Crystal record: Cd3MgS3Te (Amm2)

This crystal was derived from Pb3SnS3Te (Amm2; itself made from PbS by substitution) by replacing Pb by Cd, then replacing Sn by Mg.

How was it computed?
We optimised the atoms and lattice with plane-wave r2SCAN in VASP, keeping the symmetry. We then ran the hybrid HSE06 (VASP) on the result. For comparison we relaxed it with PBEsol (VASP).

Computing times, on virtual CPUs of a shared Intel Xeon server
Method | k-points | One run
r2SCAN (VASP) | 9×6×6 | 3.1 min on 6 CPUs
PBEsol (VASP) | 9×6×6 | 3.3 min on 1 CPU
HSE06 (VASP) | 8×6×6 | 33 min on 16 CPUs
One run is the wall time to compute the 8-atom cell from scratch, at fixed geometry with those k-points, plus any analysis of its bands, orbitals and charges, which differs between methods. HSE06 (VASP) takes its exact exchange from every second k-point along each axis.

A machine-learned potential finds that this structure, once disturbed, distorts and gains at least 40 meV per atom. Spin-orbit coupling is left out of the properties listed below, though the crystal holds Te. The formation energy's elemental references include the S8 molecule. Optical values are for the mean permittivity over polarisations, from direct transitions, broadened by 0.1 eV or more, and lack excitons, local fields and phonons. They have a k-mesh of their own (14×10×10), which can leave them a few per cent off. Free electrons have Gaussian fillings of 0.2 eV here, and an assumed damping of 0.1 eV. In tests on transparent crystals, the index at 589 nm was typically 11% too high in PBEsol and 6% too high in r2SCAN. In tests on known metals, the reflectance of orange or red light was typically 5 points off, but up to 30 in coloured ones such as copper and gold. In tests on known crystals, the index and extinction at 193 nm were typically 0.1 off, and at times 0.6.

Where are the atoms?
The crystal is orthorhombic (Amm2). Its primitive cell in POSCAR format:
Cd3MgS3Te
1.0
3.952 0 0
0 5.5903 3.9452
0 -5.5903 3.9452
S Mg Te Cd
3 1 1 3
Direct
0 0.7452 0.7452
0.5 0.7399 0.2659
0.5 0.2659 0.7399
0.5 0.5224 0.5224
0 0.2481 0.2481
0 0.5041 0.9901
0.5 0.9843 0.9843
0 0.9901 0.5041

Mg has 4 S at 2.64 to 2.65 and 2 Te at 2.93 Å.

What does the calculation predict?
Property | r2SCAN | HSE06 | PBEsol
Band gap (eV) | 0.00 | 0.34 | 0.00
Formation energy (eV/atom) | −0.775 | n/a | −0.607
Volume per atom (Å³) | 21.79 | n/a | 21.19
Reflectance at 589 nm (%) | 26.7 | n/a | 30.5
Refractive index at 589 nm | 3.12 | n/a | 3.44
Extinction coefficient at 193 nm | 2.03 | n/a | 2.09

It has no band gap in r2SCAN. The machine-learned potential SevenNet-l3i5 has no result, as it relaxes the parent to another structure.